Relaxed structures: Fe3Ga

In Fe3Ga, every Ga atom was replaced by Zn, Rh or In. Each began in the structure of Fe3Ga, and the atoms and the lattice relaxed within its symmetry.

Fe3Ga (Fm-3m), spin-polarized, relaxed in PBEsol (VASP):
{"group": "Fm-3m", "cell": {"a": 5.666}, "sites": [["Fe", "4a", 0, 0, 0], ["Fe", "8c", 0.25, 0.25, 0.25], ["Ga", "4b", 0, 0, 0.5]]}

Fe3Ga (Fm-3m), spin-polarized, relaxed in WC (GPAW):
{"group": "Fm-3m", "cell": {"a": 5.7}, "sites": [["Fe", "4a", 0, 0, 0], ["Fe", "8c", 0.25, 0.25, 0.25], ["Ga", "4b", 0, 0, 0.5]]}

Fe3Ga (Fm-3m), spin-polarized, relaxed in r2SCAN (GPAW) (doubtful):
{"group": "Fm-3m", "cell": {"a": 5.817}, "sites": [["Fe", "4a", 0, 0, 0], ["Fe", "8c", 0.25, 0.25, 0.25], ["Ga", "4b", 0, 0, 0.5]]}

Fe3Zn (Fm-3m), spin-polarized, relaxed in r2SCAN (GPAW):
{"group": "Fm-3m", "cell": {"a": 5.81}, "sites": [["Fe", "4a", 0, 0, 0], ["Fe", "8c", 0.25, 0.25, 0.25], ["Zn", "4b", 0, 0, 0.5]]}

Fe3Rh (Fm-3m), spin-polarized, relaxed in PBEsol (VASP):
{"group": "Fm-3m", "cell": {"a": 5.793}, "sites": [["Fe", "4a", 0, 0, 0], ["Fe", "8c", 0.25, 0.25, 0.25], ["Rh", "4b", 0, 0, 0.5]]}

Fe3Rh (Fm-3m), spin-polarized, relaxed in r2SCAN (GPAW):
{"group": "Fm-3m", "cell": {"a": 5.881}, "sites": [["Fe", "4a", 0, 0, 0], ["Fe", "8c", 0.25, 0.25, 0.25], ["Rh", "4b", 0, 0, 0.5]]}

Fe3In (Fm-3m), spin-polarized, unstable to distortion according to a learned potential, relaxed in WC (GPAW):
{"group": "Fm-3m", "cell": {"a": 5.959}, "sites": [["Fe", "4a", 0, 0, 0], ["Fe", "8c", 0.25, 0.25, 0.25], ["In", "4b", 0, 0, 0.5]]}

Fe3In (Fm-3m), spin-polarized, unstable to distortion according to a learned potential, relaxed in r2SCAN (GPAW):
{"group": "Fm-3m", "cell": {"a": 6.077}, "sites": [["Fe", "4a", 0, 0, 0], ["Fe", "8c", 0.25, 0.25, 0.25], ["In", "4b", 0, 0, 0.5]]}
